Relaxed structures: SrCuSb

The amount of Lu in SrCuSb was varied, by putting it in place of one Sr atom in cells of 24 and 12 atoms. In each cell the atoms and the lattice relaxed.

SrCuSb (P63/mmc), relaxed in BEEF-vdW (VASP):
{"group": "P6_3/mmc", "cell": {"a": 4.592, "c": 8.907}, "sites": [["Cu", "2d", "1/3", "2/3", 0.75], ["Sb", "2c", "1/3", "2/3", 0.25], ["Sr", "2a", 0, 0, 0]]}

SrCuSb (P63/mmc), relaxed in BLYP (SIESTA):
{"group": "P6_3/mmc", "cell": {"a": 4.646, "c": 9.027}, "sites": [["Cu", "2d", "1/3", "2/3", 0.75], ["Sb", "2c", "1/3", "2/3", 0.25], ["Sr", "2a", 0, 0, 0]]}

Lu substituting for Sr in SrCuSb (P63/mmc), 12.5% Lu, relaxed in r2SCAN (VASP):
{"group": "P-3m1", "cell": {"a": 8.963, "c": 8.764}, "sites": [["Cu", "2d", "1/3", "2/3", 0.2416], ["Cu", "6i", 0.1658, 0.3315, 0.7644], ["Lu", "1a", 0, 0, 0], ["Sb", "2d", "1/3", "2/3", 0.7471], ["Sb", "6i", 0.1641, 0.3282, 0.2408], ["Sr", "1b", 0, 0, 0.5], ["Sr", "3e", 0, 0.5, 0], ["Sr", "3f", 0, 0.5, 0.5]]}

Lu substituting for Sr in SrCuSb (P63/mmc), 12.5% Lu, relaxed in PBEsol (VASP):
{"group": "P-3m1", "cell": {"a": 8.903, "c": 8.58}, "sites": [["Cu", "2d", "1/3", "2/3", 0.2402], ["Cu", "6i", 0.1657, 0.3314, 0.7663], ["Lu", "1a", 0, 0, 0], ["Sb", "2d", "1/3", "2/3", 0.7471], ["Sb", "6i", 0.1642, 0.3285, 0.2403], ["Sr", "1b", 0, 0, 0.5], ["Sr", "3e", 0, 0.5, 0], ["Sr", "3f", 0, 0.5, 0.5]]}

Lu substituting for Sr in SrCuSb (P63/mmc), 12.5% Lu, relaxed in BEEF-vdW (VASP):
{"group": "P-3m1", "cell": {"a": 9.139, "c": 8.703}, "sites": [["Cu", "2d", "1/3", "2/3", 0.2392], ["Cu", "6i", 0.1657, 0.3314, 0.7671], ["Lu", "1a", 0, 0, 0], ["Sb", "2d", "1/3", "2/3", 0.7468], ["Sb", "6i", 0.1639, 0.3278, 0.2407], ["Sr", "1b", 0, 0, 0.5], ["Sr", "3e", 0, 0.5, 0], ["Sr", "3f", 0, 0.5, 0.5]]}

Lu substituting for Sr in SrCuSb (P63/mmc), 12.5% Lu, relaxed in BLYP (SIESTA):
{"group": "P-3m1", "cell": {"a": 9.236, "c": 8.864}, "sites": [["Cu", "2d", "1/3", "2/3", 0.2413], ["Cu", "6i", 0.1651, 0.3303, 0.7683], ["Lu", "1a", 0, 0, 0], ["Sb", "2d", "1/3", "2/3", 0.7461], ["Sb", "6i", 0.1642, 0.3284, 0.2424], ["Sr", "1b", 0, 0, 0.5], ["Sr", "3e", 0, 0.5, 0], ["Sr", "3f", 0, 0.5, 0.5]]}

Lu substituting for Sr in SrCuSb (P63/mmc), 25% Lu, relaxed in r2SCAN (VASP):
12
Lattice="4.4738 0 0 -2.2369 3.8744 0 0 0 17.1355" pbc="T T T"
Lu 0 0 0
Cu 2.237 1.291 1.465
Sb 0 2.583 1.884
Sr 0 0 4.118
Sb 2.237 1.291 6.324
Cu 0 2.583 6.302
Sr 0 0 8.568
Cu 2.237 1.291 10.833
Sb 0 2.583 10.812
Sr 0 0 13.017
Sb 2.237 1.291 15.252
Cu 0 2.583 15.67

Lu substituting for Sr in SrCuSb (P63/mmc), 25% Lu, relaxed in PBEsol (VASP):
12
Lattice="4.4538 0 0 -2.2269 3.8571 0 0 0 16.6995" pbc="T T T"
Lu 0 0 0
Cu 2.227 1.286 1.375
Sb 0 2.571 1.825
Sr 0 0 3.99
Cu 0 2.571 6.123
Sb 2.227 1.286 6.154
Sr 0 0 8.35
Sb 0 2.571 10.545
Cu 2.227 1.286 10.576
Sr 0 0 12.71
Sb 2.227 1.286 14.875
Cu 0 2.571 15.325

Lu substituting for Sr in SrCuSb (P63/mmc), 25% Lu, relaxed in BEEF-vdW (VASP):
12
Lattice="4.578 0 0 -2.289 3.9647 0 0 0 16.8795" pbc="T T T"
Lu 0 0 0
Cu 2.289 1.322 1.356
Sb 0 2.643 1.843
Sr 0 0 4.012
Sb 2.289 1.322 6.212
Cu 0 2.643 6.182
Sr 0 0 8.44
Cu 2.289 1.322 10.697
Sb 0 2.643 10.668
Sr 0 0 12.868
Sb 2.289 1.322 15.037
Cu 0 2.643 15.523

Lu substituting for Sr in SrCuSb (P63/mmc), 25% Lu, relaxed in BLYP (SIESTA):
12
Lattice="4.6187 0 0 -2.3094 3.9999 0 0 0 17.2169" pbc="T T T"
Lu 0 0 0
Cu 2.309 1.333 1.367
Sb 0 2.667 1.91
Sr 0 0 4.111
Sb 2.309 1.333 6.349
Cu 0 2.667 6.306
Sr 0 0 8.608
Cu 2.309 1.333 10.911
Sb 0 2.667 10.868
Sr 0 0 13.106
Sb 2.309 1.333 15.307
Cu 0 2.667 15.85
